Relaxed structures: Sr3MoO6

A uniaxial stress strained Sr3MoO6 along [010]. Positive strain is tensile. Indices refer to the conventional cell of the ordered crystal (C2/m). The atoms and the rest of the lattice relaxed, so that the only stress is the imposed one.

Sr3MoO6 (C2/m), unstable to distortion according to a learned potential, relaxed in HSE06 (VASP):
{"group": "C2/m", "cell": {"a": 10.078, "b": 5.897, "c": 5.966, "beta": 123.43}, "sites": [["Mo", "2d", 0, 0.5, 0.5], ["O", "4i", 0.2103, 0.5, 0.8187], ["O", "8j", 0.0634, 0.2725, 0.3483], ["Sr", "2a", 0, 0, 0], ["Sr", "4i", 0.2444, 0, 0.7218]]}

Sr3MoO6 (C2/m), -0.75% uniaxial strain along [010], relaxed in HSE06 (VASP):
{"group": "C2/m", "cell": {"a": 10.081, "b": 5.853, "c": 5.982, "beta": 123.32}, "sites": [["Mo", "2d", 0, 0.5, 0.5], ["O", "4i", 0.2101, 0.5, 0.818], ["O", "8j", 0.0636, 0.2714, 0.3489], ["Sr", "2a", 0, 0, 0], ["Sr", "4i", 0.2438, 0, 0.7219]]}

Sr3MoO6 (C2/m), -0.75% uniaxial strain along [010], relaxed in PBEsol (GPAW):
{"group": "C2/m", "cell": {"a": 10.014, "b": 5.816, "c": 5.97, "beta": 123.17}, "sites": [["Mo", "2d", 0, 0.5, 0.5], ["O", "4i", 0.2114, 0.5, 0.8213], ["O", "8j", 0.0656, 0.2692, 0.3495], ["Sr", "2a", 0, 0, 0], ["Sr", "4i", 0.2436, 0, 0.7215]]}

Sr3MoO6 (C2/m), -0.75% uniaxial strain along [010], relaxed in r2SCAN (VASP):
{"group": "C2/m", "cell": {"a": 10.093, "b": 5.853, "c": 6.009, "beta": 123.35}, "sites": [["Mo", "2d", 0, 0.5, 0.5], ["O", "4i", 0.2116, 0.5, 0.8195], ["O", "8j", 0.064, 0.27, 0.3486], ["Sr", "2a", 0, 0, 0], ["Sr", "4i", 0.2437, 0, 0.7231]]}

Sr3MoO6 (C2/m), -1.5% uniaxial strain along [010], relaxed in HSE06 (VASP):
{"group": "C2/m", "cell": {"a": 10.085, "b": 5.809, "c": 5.997, "beta": 123.21}, "sites": [["Mo", "2d", 0, 0.5, 0.5], ["O", "4i", 0.2098, 0.5, 0.8173], ["O", "8j", 0.0638, 0.2703, 0.3494], ["Sr", "2a", 0, 0, 0], ["Sr", "4i", 0.2432, 0, 0.722]]}

Sr3MoO6 (C2/m), -1.5% uniaxial strain along [010], relaxed in PBEsol (GPAW):
{"group": "C2/m", "cell": {"a": 10.017, "b": 5.772, "c": 5.986, "beta": 123.05}, "sites": [["Mo", "2d", 0, 0.5, 0.5], ["O", "4i", 0.2112, 0.5, 0.8206], ["O", "8j", 0.0659, 0.2681, 0.35], ["Sr", "2a", 0, 0, 0], ["Sr", "4i", 0.243, 0, 0.7217]]}

Sr3MoO6 (C2/m), -1.5% uniaxial strain along [010], relaxed in r2SCAN (VASP):
{"group": "C2/m", "cell": {"a": 10.097, "b": 5.809, "c": 6.025, "beta": 123.25}, "sites": [["Mo", "2d", 0, 0.5, 0.5], ["O", "4i", 0.2114, 0.5, 0.8188], ["O", "8j", 0.0642, 0.269, 0.3491], ["Sr", "2a", 0, 0, 0], ["Sr", "4i", 0.2432, 0, 0.7234]]}

Sr3MoO6 (C2/m), -2.25% uniaxial strain along [010], relaxed in HSE06 (VASP):
{"group": "C2/m", "cell": {"a": 10.089, "b": 5.764, "c": 6.013, "beta": 123.1}, "sites": [["Mo", "2d", 0, 0.5, 0.5], ["O", "4i", 0.2095, 0.5, 0.8165], ["O", "8j", 0.064, 0.2692, 0.3499], ["Sr", "2a", 0, 0, 0], ["Sr", "4i", 0.2427, 0, 0.7222]]}

Sr3MoO6 (C2/m), -2.25% uniaxial strain along [010], relaxed in PBEsol (GPAW):
{"group": "C2/m", "cell": {"a": 10.02, "b": 5.728, "c": 6.001, "beta": 122.94}, "sites": [["Mo", "2d", 0, 0.5, 0.5], ["O", "4i", 0.2109, 0.5, 0.8198], ["O", "8j", 0.0661, 0.267, 0.3506], ["Sr", "2a", 0, 0, 0], ["Sr", "4i", 0.2425, 0, 0.722]]}

Sr3MoO6 (C2/m), -2.25% uniaxial strain along [010], relaxed in r2SCAN (VASP):
{"group": "C2/m", "cell": {"a": 10.101, "b": 5.765, "c": 6.041, "beta": 123.14}, "sites": [["Mo", "2d", 0, 0.5, 0.5], ["O", "4i", 0.2111, 0.5, 0.8182], ["O", "8j", 0.0644, 0.2679, 0.3497], ["Sr", "2a", 0, 0, 0], ["Sr", "4i", 0.2427, 0, 0.7236]]}

Sr3MoO6 (C2/m), -2.25% uniaxial strain along [010], other dimensions held, relaxed in HSE06 (VASP):
{"group": "C2/m", "cell": {"a": 10.078, "b": 5.764, "c": 5.966, "beta": 123.43}, "sites": [["Mo", "2d", 0, 0.5, 0.5], ["O", "4i", 0.2108, 0.5, 0.8188], ["O", "8j", 0.0637, 0.2697, 0.349], ["Sr", "2a", 0, 0, 0], ["Sr", "4i", 0.2441, 0, 0.7241]]}

Sr3MoO6 (C2/m), -2.25% uniaxial strain along [010], other dimensions held, relaxed in PBEsol (GPAW):
{"group": "C2/m", "cell": {"a": 10.012, "b": 5.728, "c": 5.954, "beta": 123.28}, "sites": [["Mo", "2d", 0, 0.5, 0.5], ["O", "4i", 0.2122, 0.5, 0.8221], ["O", "8j", 0.0658, 0.2676, 0.3497], ["Sr", "2a", 0, 0, 0], ["Sr", "4i", 0.244, 0, 0.7239]]}

Sr3MoO6 (C2/m), -2.25% uniaxial strain along [010], other dimensions held, relaxed in r2SCAN (VASP):
{"group": "C2/m", "cell": {"a": 10.09, "b": 5.765, "c": 5.994, "beta": 123.46}, "sites": [["Mo", "2d", 0, 0.5, 0.5], ["O", "4i", 0.2123, 0.5, 0.8203], ["O", "8j", 0.0641, 0.2684, 0.3487], ["Sr", "2a", 0, 0, 0], ["Sr", "4i", 0.244, 0, 0.7254]]}
